Tetragonal HgSn2Se3 from first principles

This crystal was modelled from CdSn2Te3 (I4/mmm) by replacing Te by Se, then replacing Cd by Hg.

The geometry is from r2SCAN (VASP, 450 eV cutoff) under symmetry constraints. Single-point runs followed with TASK (VASP). Values from PBEsol (VASP) and the machine-learned potential PET-OMat-S follow a separate relaxation.

Computing times, on virtual CPUs of a shared AMD EPYC server
Method | k-points | One run
r2SCAN (VASP) | 9×9×9 | 3.5 min on 4 CPUs
PBEsol (VASP) | 9×9×9 | 2.9 min on 1 CPU
TASK (VASP) | 9×9×9 | 9.1 min on 2 CPUs
SCAN (VASP) | 9×9×9 | 3.8 min on 2 CPUs
HSE06 (VASP) | 8×8×8 | 30 min on 16 CPUs
PET-OMat-S | n/a | under 1 s on 1 CPU
One run is the wall time to compute the 6-atom cell from scratch, at fixed geometry with those k-points, plus any analysis of its bands, orbitals and charges, which differs between methods. HSE06 (VASP) takes its exact exchange from every second k-point along each axis.

A machine-learned potential finds that this structure, once disturbed, distorts and gains at least 17 meV per atom. Optical values are for the mean permittivity over polarisations, from direct transitions, broadened by 0.1 eV or more, and lack excitons, local fields and phonons. They have a k-mesh of their own (14×14×14), which can leave them a few per cent off. Free electrons have Gaussian fillings of 0.2 eV here, and an assumed damping of 0.1 eV. In tests on known metals, the reflectance of orange or red light was typically 5 points off, but up to 30 in coloured ones such as copper and gold. In tests on known crystals, the index and extinction at 193 nm were typically 0.1 off, and at times 0.6. TASK is a meta-GGA for band gaps, whose exchange depends strongly on the kinetic energy density, with LDA correlation. The density of states is a broadened average over interpolated bands, and can be 20% or more from the value at the Fermi level itself.

The crystal is tetragonal (I4/mmm). Its primitive cell in extended XYZ format, in Å:
6
Lattice="0 -4.1451 0 -4.1451 0 0 2.0725 -2.0725 -9.0753" pbc="T T T"
Hg 0 0 0
Sn -2.073 -2.073 -2.988
Sn 0 -4.145 -6.088
Se -2.073 -2.073 0
Se -2.073 -2.073 -5.948
Se 0 -4.145 -3.127

Property | r2SCAN | PBEsol | PET-OMat-S | TASK
Formation energy (eV/atom) | −0.314 | −0.333 | −0.311 | n/a
Volume per atom (Å³) | 25.99 | 25.08 | 26.70 | n/a
Reflectance at 589 nm (%) | 55.0 | 59.1 | n/a | 49.4
Refractive index at 589 nm | 3.69 | 3.67 | n/a | 4.24
Extinction coefficient at 193 nm | 1.58 | 1.64 | n/a | 1.67
Bulk modulus (GPa) | n/a | 59 | 45 | n/a
Density of states at E_F (states/eV per atom) | 0.30 | 0.32 | n/a | 0.28
Shear modulus (GPa) | n/a | 18 | 17 | n/a
Debye temperature from elasticity (K) | n/a | 178 | 174 | n/a

It has no band gap in r2SCAN, and the states at the Fermi level are mainly Se p and Sn s. It has none in HSE06 either.

At 0 K, PBEsol finds no imaginary vibration at the zone centre, though PET-OMat-S finds a vibration that is very soft or unstable.